Computed properties of Sr2CaF6 (Immm)

The starting structure is that of SrF2 (Fm-3m), with 1/3 of the Sr replaced by Ca in one ordered arrangement.

How was it computed?
Structure relaxed by PBEsol in our DFT code. Also run on that structure: the hybrid HSE06 (VASP) and r2SCAN (our DFT code). Relaxed separately: the machine-learned potential SevenNet-l3i5.

Computing times, on virtual CPUs of a shared Intel Xeon (Granite Rapids) server
Method | k-points | One run
PBEsol (our DFT code) | 6×6×6 | 18 s on 1 CPU
r2SCAN (our DFT code) | 6×6×6 | 3 min on 1 CPU
HSE06 (VASP) | 3×3×3 | not given
SevenNet-l3i5 | n/a | under 1 s on 1 CPU
One run is the wall time to compute the 9-atom cell from scratch, at fixed geometry with those k-points, plus any analysis of its bands, orbitals and charges, which differs between methods.

Where are the atoms?
{"space_group": "Immm (No. 71)", "abc_angstrom": [3.998, 5.657, 11.95], "angles": [90, 90, 90], "sites": [["F", "4h", 0.5, 0.2368, 0], ["F", "8l", 0, 0.2433, 0.1612], ["Ca", "2a", 0, 0, 0], ["Sr", "4i", 0, 0, 0.335]]}

Sr has 8 F at 2.47 to 2.49 Å; Ca has 8 F at 2.37 to 2.41 Å.

What does the calculation predict?
Property | Method and value
Band gap (eV) | PBEsol gives 6.93, HSE06 gives 9.16, r2SCAN gives 7.74
Formation energy (eV/atom) | PBEsol gives −3.947, SevenNet-l3i5 gives −3.972
Volume per atom (Å³) | PBEsol gives 15.02, SevenNet-l3i5 gives 15.81
Mean static permittivity | PBEsol gives 7.9
Bulk modulus (GPa) | PBEsol gives 77, SevenNet-l3i5 gives 74
Harmonic-mean electron mass (m_e) | PBEsol gives 0.521, r2SCAN gives 0.537
Mean electronic permittivity | PBEsol gives 2.30, r2SCAN gives 2.18
Shear modulus (GPa) | PBEsol gives 35, SevenNet-l3i5 gives 32
Highest TO phonon at Γ (cm⁻¹) | PBEsol gives 346, SevenNet-l3i5 gives 336

In PBEsol the gap is indirect; the valence edge is mainly F p; the conduction edge is mainly Sr s, F s and Ca s.

What is known of its stability?
At 0 K, PBEsol finds no imaginary vibration at the zone centre.